Monoclinic Ni6Ga2Al from first principles

This crystal was modelled from Fe6Ga2Al (C2/m) by replacing Fe by Ni.

r2SCAN: meta-GGA DFT (our DFT code), gave the structure
HSE06: hybrid DFT (our DFT code), at the r2SCAN geometry
PBEsol: plane-wave DFT (our DFT code), relaxed for itself
MACE-MPA-0: machine-learned potential, relaxed for itself

Computing times, on virtual CPUs of a shared Intel Xeon server
Method | k-points | One run
r2SCAN (our DFT code) | 8×8×8 | 3.1 min on 1 CPU
r2SCAN (GPAW) | 8×8×8 | not given
PBEsol (our DFT code) | 8×8×8 | 1.9 min on 1 CPU
r2SCAN (our DFT code, second run) | 8×8×8 | 2.3 min on 1 CPU
HSE06 (our DFT code) | 8×8×8 | 1.9 min on 8 CPUs
HSEsol (our DFT code) | 8×8×8 | 2.6 min on 8 CPUs
MACE-MPA-0 | n/a | under 1 s on 1 CPU
PBEsol+DMFT (w2dynamics) | 10×10×10 | not given
One run is the wall time to compute the 9-atom cell from scratch, at fixed geometry with those k-points, plus any analysis of its bands, orbitals and charges, which differs between methods. DMFT's k-points and times are for primitive cells, which can have fewer atoms, and one run covers its bands and all the iterations of its loop.

A machine-learned potential finds that this structure, once disturbed, distorts and gains at least 27 meV per atom. The properties listed below are for a state with no moment on Ni. HSE06 tends to make a metal's bands too wide and its moments too large, so a GGA is often nearer to measurement. The density of states is a broadened average over interpolated bands, and can be 20% or more from the value at the Fermi level itself.

The crystal is monoclinic, C2/m (No. 12), with a = 4.419 Å, b = 12.564 Å, c = 4.176 Å, β = 117.4°. Its sites are Al 2c (0, 0, 1/2); Ni 4i (0.330, 0, 0.163), 8j (0.169, 0.3359, 0.335); Ga 4g (0, 0.1665, 0).

At 0 K, MACE-MPA-0 finds it unstable against strain.

Method | Formation energy (eV/atom) | Volume per atom (Å³) | Density of states at E_F (states/eV per atom)
r2SCAN | −0.283 | 11.43 | 0.77
HSE06 | n/a | n/a | 0.41
PBEsol | −0.331 | 11.38 | 0.80
MACE-MPA-0 | −0.328 | 11.81 | n/a

It has no band gap in r2SCAN, and the states at the Fermi level are mainly Ni d. It has none in HSE06 or HSEsol either. Dynamical mean-field theory (PBEsol+DMFT in w2dynamics; U = 8.5 eV and J = 0.93 eV on Ni d) describes the paramagnet at 600 K. Such results depend on U and J. The paramagnet is a Fermi liquid. It has a mass enhancement of 1.5 and no large unscreened d moment.